Relaxed structures: Ba2SrTi3O9

In Ba2SrTi3O9, every Ti atom was replaced by Zr or Hf. Each began in the structure of Ba2SrTi3O9, and the atoms and the lattice relaxed within its symmetry.

Ba2SrZr3O9 (Cmmm), held on the lattice of Ba2SrTi3O9, relaxed in PBEsol (VASP):
{"group": "Cmmm", "cell": {"a": 5.585, "b": 16.738, "c": 3.946}, "sites": [["Ba", "4j", 0, 0.1653, 0.5], ["O", "2d", 0, 0, 0.5], ["O", "4e", 0.25, 0.25, 0], ["O", "4j", 0, 0.34, 0.5], ["O", "8p", 0.2467, 0.4181, 0], ["Sr", "2c", 0, 0.5, 0.5], ["Zr", "2a", 0, 0, 0], ["Zr", "4i", 0, 0.334, 0]]}
